Relaxed structures: TaNbRu5Pt

Biaxial strain was applied to TaNbRu5Pt in the (001) plane. Positive strain is tensile. Indices refer to the conventional cell of the ordered crystal (Pmm2). On the tetragonal axes of the simpler crystal in which Ru and Pt aren't told apart, (001) is of the type {001}. The atoms and the rest of the lattice relaxed, so that the only stress is the imposed one.

TaNbRu5Pt (Pmm2), -1% biaxial strain in the (001) plane, relaxed in PBE (VASP):
{"group": "Pmm2", "cell": {"a": 3.866, "b": 3.874, "c": 7.877}, "sites": [["Nb", "1d", 0.5, 0.5, 0.7555], ["Pt", "1c", 0.5, 0, 0.4998], ["Ru", "1a", 0, 0, 0.2493], ["Ru", "1a", 0, 0, 0.7506], ["Ru", "1b", 0, 0.5, 0.4998], ["Ru", "1b", 0, 0.5, 0.9997], ["Ru", "1c", 0.5, 0, 0.9998], ["Ta", "1d", 0.5, 0.5, 0.2455]]}

TaNbRu5Pt (Pmm2), -2% biaxial strain in the (001) plane, relaxed in PBE (VASP):
{"group": "Pmm2", "cell": {"a": 3.827, "b": 3.835, "c": 7.967}, "sites": [["Nb", "1d", 0.5, 0.5, 0.7552], ["Pt", "1c", 0.5, 0, 0.4998], ["Ru", "1a", 0, 0, 0.2496], ["Ru", "1a", 0, 0, 0.7504], ["Ru", "1b", 0, 0.5, 0.4999], ["Ru", "1b", 0, 0.5, 0.9997], ["Ru", "1c", 0.5, 0, 0.9999], ["Ta", "1d", 0.5, 0.5, 0.2456]]}

TaNbRu5Pt (Pmm2), -3% biaxial strain in the (001) plane, relaxed in PBE (VASP):
{"group": "Pmm2", "cell": {"a": 3.788, "b": 3.796, "c": 8.069}, "sites": [["Nb", "1d", 0.5, 0.5, 0.7549], ["Pt", "1c", 0.5, 0, 0.4998], ["Ru", "1a", 0, 0, 0.2498], ["Ru", "1a", 0, 0, 0.7501], ["Ru", "1b", 0, 0.5, 0.5], ["Ru", "1b", 0, 0.5, 0.9997], ["Ru", "1c", 0.5, 0, 0.9999], ["Ta", "1d", 0.5, 0.5, 0.2459]]}

TaNbRu5Pt (Pmm2), -3% biaxial strain in the (001) plane, other dimensions held, relaxed in PBE (VASP):
{"group": "Pmm2", "cell": {"a": 3.788, "b": 3.796, "c": 7.799}, "sites": [["Nb", "1d", 0.5, 0.5, 0.7551], ["Pt", "1c", 0.5, 0, 0.4999], ["Ru", "1a", 0, 0, 0.2494], ["Ru", "1a", 0, 0, 0.7505], ["Ru", "1b", 0, 0.5, 0.5002], ["Ru", "1b", 0, 0.5, 0.9995], ["Ru", "1c", 0.5, 0, 0.9996], ["Ta", "1d", 0.5, 0.5, 0.2457]]}
